Relaxed structures: Cu2TlS2

Films of Cu2TlS2 with (101) faces were cut to different thicknesses. Each has the bulk's composition, and bare surfaces. The in-plane lattice was held at the bulk's, and all atoms relaxed.

The (101) surface of Cu2TlS2 (I4/mmm), 3.6 Å film, relaxed in PBEsol (VASP):
5
Lattice="7.1762 0.0028 0 -0.9553 3.5747 0 0 0 15.5392" pbc="T T F"
S 0.665 2.093 6.61
Cu 2.095 0.56 7.148
Tl 5.264 3.322 7.77
Cu 2.213 2.506 8.391
S 3.643 0.973 8.93

The (101) surface of Cu2TlS2 (I4/mmm), 7.1 Å film, relaxed in PBEsol (VASP):
10
Lattice="7.1762 0.0028 0 -0.9553 3.5747 0 0 0 19.1099" pbc="T T F"
S 0.709 2.104 6.438
Cu 2.131 0.57 7.044
Tl 5.444 3.37 7.844
Cu 1.639 2.353 8.649
S 3.437 0.919 8.872
S -0.086 1.892 10.237
Cu 1.711 0.457 10.461
Tl 4.128 3.018 11.265
Cu 1.219 2.241 12.066
S 2.642 0.706 12.672

The (101) surface of Cu2TlS2 (I4/mmm), 10.7 Å film, relaxed in PBEsol (VASP):
15
Lattice="7.1762 0.0028 0 -0.9553 3.5747 0 0 0 22.6806" pbc="T T F"
S 0.745 2.114 6.399
Cu 2.132 0.57 7.071
Tl 5.427 3.365 7.747
Cu 1.658 2.358 8.65
S 3.405 0.91 8.948
S -0.154 1.874 10.127
Cu 1.648 0.441 10.436
Tl 4.307 3.066 11.34
Cu 0.745 2.114 12.245
S 2.547 0.681 12.554
S 6.165 1.647 13.733
Cu 0.736 0.197 14.031
Tl 3.187 2.767 14.933
Cu 0.262 1.985 15.61
S 1.649 0.441 16.281
